Relaxed structures: HfZrTi2N4

In HfZrTi2N4, one Hf atom in 4 was replaced by Nb, Ta or W. All runs used one cell of 32 atoms, in which the atoms and the lattice relaxed.

HfZrTi2N4 (R-3m), relaxed in r2SCAN:
{"group": "R-3m", "cell": {"a": 3.125, "c": 30.354}, "sites": [["Hf", "3a", 0, 0, 0], ["N", "6c", 0, 0, 0.1219], ["N", "6c", 0, 0, 0.3759], ["Ti", "6c", 0, 0, 0.2499], ["Zr", "3b", 0, 0, 0.5]]}

HfZrTi2N4 (R-3m), relaxed in PBEsol:
{"group": "R-3m", "cell": {"a": 3.102, "c": 30.169}, "sites": [["Hf", "3a", 0, 0, 0], ["N", "6c", 0, 0, 0.1218], ["N", "6c", 0, 0, 0.3764], ["Ti", "6c", 0, 0, 0.25], ["Zr", "3b", 0, 0, 0.5]]}

Nb substituting for Hf in HfZrTi2N4 (R-3m), 1 in 4, relaxed in r2SCAN:
{"group": "R-3m", "cell": {"a": 6.234, "c": 30.338}, "sites": [["Hf", "9e", 0, 0.5, 0], ["N", "6c", 0, 0, 0.1218], ["N", "6c", 0, 0, 0.3759], ["N", "18h", 0.0011, 0.5005, 0.1216], ["N", "18h", 0.0045, 0.5023, 0.3764], ["Nb", "3a", 0, 0, 0], ["Ti", "6c", 0, 0, 0.2489], ["Ti", "18h", 0.0077, 0.5039, 0.7489], ["Zr", "3b", 0, 0, 0.5], ["Zr", "9d", 0, 0.5, 0.5]]}

Nb substituting for Hf in HfZrTi2N4 (R-3m), 1 in 4, relaxed in PBEsol:
{"group": "R-3m", "cell": {"a": 6.188, "c": 30.149}, "sites": [["Hf", "9e", 0, 0.5, 0], ["N", "6c", 0, 0, 0.1217], ["N", "6c", 0, 0, 0.3764], ["N", "18h", 0.0008, 0.5004, 0.1215], ["N", "18h", 0.0023, 0.5012, 0.3765], ["Nb", "3a", 0, 0, 0], ["Ti", "6c", 0, 0, 0.2493], ["Ti", "18h", 0.0061, 0.5031, 0.7491], ["Zr", "3b", 0, 0, 0.5], ["Zr", "9d", 0, 0.5, 0.5]]}

Ta substituting for Hf in HfZrTi2N4 (R-3m), 1 in 4, relaxed in r2SCAN:
{"group": "R-3m", "cell": {"a": 6.233, "c": 30.324}, "sites": [["Hf", "9e", 0, 0.5, 0], ["N", "6c", 0, 0, 0.1219], ["N", "6c", 0, 0, 0.3759], ["N", "18h", 0.0003, 0.5001, 0.1216], ["N", "18h", 0.0014, 0.5007, 0.6243], ["Ta", "3a", 0, 0, 0], ["Ti", "6c", 0, 0, 0.2495], ["Ti", "18h", 0.0051, 0.5025, 0.7493], ["Zr", "3b", 0, 0, 0.5], ["Zr", "9d", 0, 0.5, 0.5]]}

Ta substituting for Hf in HfZrTi2N4 (R-3m), 1 in 4, relaxed in PBEsol:
{"group": "R-3m", "cell": {"a": 6.189, "c": 30.133}, "sites": [["Hf", "9e", 0, 0.5, 0], ["N", "6c", 0, 0, 0.1218], ["N", "6c", 0, 0, 0.3764], ["N", "18h", 0.0001, 0.5, 0.1215], ["N", "18h", 0.0024, 0.5012, 0.6239], ["Ta", "3a", 0, 0, 0], ["Ti", "6c", 0, 0, 0.2499], ["Ti", "18h", 0.0038, 0.5019, 0.7494], ["Zr", "3b", 0, 0, 0.5], ["Zr", "9d", 0, 0.5, 0.5]]}

W substituting for Hf in HfZrTi2N4 (R-3m), 1 in 4, relaxed in r2SCAN:
{"group": "R-3m", "cell": {"a": 6.221, "c": 30.336}, "sites": [["Hf", "9e", 0, 0.5, 0], ["N", "6c", 0, 0, 0.1216], ["N", "6c", 0, 0, 0.3757], ["N", "18h", 0.0014, 0.5007, 0.1212], ["N", "18h", 0.0032, 0.5016, 0.3761], ["Ti", "6c", 0, 0, 0.2476], ["Ti", "18h", 0.0098, 0.5049, 0.7484], ["W", "3a", 0, 0, 0], ["Zr", "3b", 0, 0, 0.5], ["Zr", "9d", 0, 0.5, 0.5]]}

W substituting for Hf in HfZrTi2N4 (R-3m), 1 in 4, relaxed in PBEsol:
{"group": "R-3m", "cell": {"a": 6.175, "c": 30.153}, "sites": [["Hf", "9e", 0, 0.5, 0], ["N", "6c", 0, 0, 0.1216], ["N", "6c", 0, 0, 0.3763], ["N", "18h", 0.0004, 0.5002, 0.3762], ["N", "18h", 0.001, 0.5005, 0.1212], ["Ti", "6c", 0, 0, 0.2484], ["Ti", "18h", 0.0077, 0.5038, 0.7487], ["W", "3a", 0, 0, 0], ["Zr", "3b", 0, 0, 0.5], ["Zr", "9d", 0, 0.5, 0.5]]}
